Ag2CdSnBr6 (R3)

Ag2CdSnBr6 was modelled from Na2CdSnBr6 (R3) by replacing Na by Ag.

How was it computed?
We optimised the atoms and lattice with plane-wave PBEsol in our DFT code, keeping the symmetry. We then ran G0W0@r2SCAN (VASP) on the result. For comparison we relaxed it with the machine-learned potential PET-MAD-S 1.6.

Computing times, on virtual CPUs of a shared AMD EPYC server
Method | k-points | One run
PBEsol (our DFT code) | 4×4×4 | 30 s on 1 CPU
r2SCAN (our DFT code) | 4×4×4 | 37 s on 1 CPU
Hartree-Fock (VASP) | 2×2×2 | not given
HSE06 (our DFT code) | 2×2×2 | 46 s on 1 CPU
G0W0@r2SCAN (VASP) | 2×2×2 | not given
evGW0@r2SCAN (VASP) | 2×2×2 | not given
PET-MAD-S 1.6 | n/a | under 1 s on 1 CPU
One run is the wall time to compute the 10-atom cell from scratch, at fixed geometry with those k-points, plus any analysis of its bands, orbitals and charges, which differs between methods.

The G0W0@r2SCAN gap is rough, as its basis and k-mesh aren't fully converged. The formation energy's elemental references include the Br2 molecule.

Where are the atoms?
data_Ag2CdSnBr6
_symmetry_space_group_name_H-M 'R3'
_symmetry_Int_Tables_number 146
_cell_length_a 7.091
_cell_length_b 7.091
_cell_length_c 19.442
_cell_angle_alpha 90
_cell_angle_beta 90
_cell_angle_gamma 120
loop_
_atom_site_label
_atom_site_fract_x
_atom_site_fract_y
_atom_site_fract_z
Ag1 0 0 0.0073
Ag2 0 0 0.4998
Br1 0.3272 0.0036 0.0966
Br2 0.0197 0.6495 0.2678
Cd1 0 0 0.6926
Sn1 0 0 0.1949

What does the calculation predict?
Property | PBEsol | G0W0@r2SCAN | PET-MAD-S 1.6
Band gap (eV) | 1.87 | 3.34 | n/a
Formation energy (eV/atom) | −0.701 | n/a | −0.821
Volume per atom (Å³) | 28.22 | n/a | 29.54
Mean static permittivity | 16.7 | n/a | n/a

In PBEsol the gap is indirect; the valence edge is mainly Br p and Ag d; the conduction edge is mainly Cd s, Sn p and Br p. The self-consistent evGW0@r2SCAN in the program VASP gives a band gap of 3.48 eV. Hartree-Fock typically makes a semiconductor's gap 5.9 eV too wide. Hartree-Fock in the program VASP disagrees on the band gap, giving 8.96 eV.

What is known of its stability?
At 0 K, PBEsol finds no imaginary vibration at the zone centre.